Crystal record: YAgTe2 (C2/m)

YAgTe2 was modelled from YAgS2 (C2) by replacing S by Te.

Structure relaxed by r2SCAN in the program VASP. Also run on that structure: the hybrid HSE06 (VASP).

Computing times, on virtual CPUs of a shared Intel Xeon server
Method | k-points | One run
r2SCAN (VASP) | 8×8×5 | not given
rSCAN (GPAW) | 8×8×5 | 4.4 min on 2 CPUs
r2SCANh (VASP) | 5×5×3 | not given
HSE06 (VASP) | 5×5×3 | not given
One run is the wall time to compute the 4-atom cell from scratch, at fixed geometry with those k-points, plus any analysis of its bands, orbitals and charges, which differs between methods.

To within 0.02 Å, the relaxed crystal has the higher symmetry P-3m1. In a test of crystals so near a higher symmetry, about one in twenty had stopped over 1 meV per atom short of its minimum. Spin-orbit coupling is left out of the gap, though the crystal holds Te. A mobility here is the drift mobility that phonons alone allow, with no impurities, defects or alloy disorder; a Hall mobility can be 0.6 to 2 times that. It is from the Boltzmann equation at the r2SCAN geometry, with bands fitted to a separate HSE06 run and spin–orbit coupling added. The phonons and couplings are PBEsol's, as the program for them takes no meta-GGA. The phonons are adjusted to match the speeds of sound and zone-centre vibrations of r2SCAN (VASP), and PBEsol's permittivity is lowered by a rule tuned to measured ones. In tests with r2SCAN the mobility was 0.7 to 1.2 times the highest measured one for the purest crystals (Si, Ge, GaAs and InP). Across 33 crystals this ratio was typically 1.3, as it was with PBEsol, and between 0.8 and 5 in four cases out of five. A change of under about 10% can be numerical. For electrons, two kinds of valley lie so close in energy that HSE06's usual error could change the mobility greatly.

Monoclinic, C2/m (No. 12), with a = 7.545 Å, b = 4.357 Å, c = 7.032 Å, β = 90.1°
Te 4i (0.167, 0, 0.756)
Y 2d (0, 1/2, 1/2)
Ag 2b (0, 1/2, 0)

At 0 K, r2SCAN finds no imaginary vibration at the zone centre.

Property | r2SCAN | HSE06
Band gap (eV) | 0.90 | 1.24
Formation energy (eV/atom) | −1.093 | n/a
Volume per atom (Å³) | 28.90 | n/a
Electron mobility at 300 K (mean over directions), in cm²/(V s) | 34.4 | n/a

In r2SCAN the gap is indirect; the valence edge is mainly Te p and Ag d; the conduction edge is mainly Y d. PBEsol+SOC in the program GPAW disagrees on the band gap, giving 0.20 eV. PBEsol in the program Quantum ESPRESSO disagrees on the band gap, giving 0.30 eV.

A sample of this composition has been made, with a cell that fits P-421m (Pöhls et al., 2018).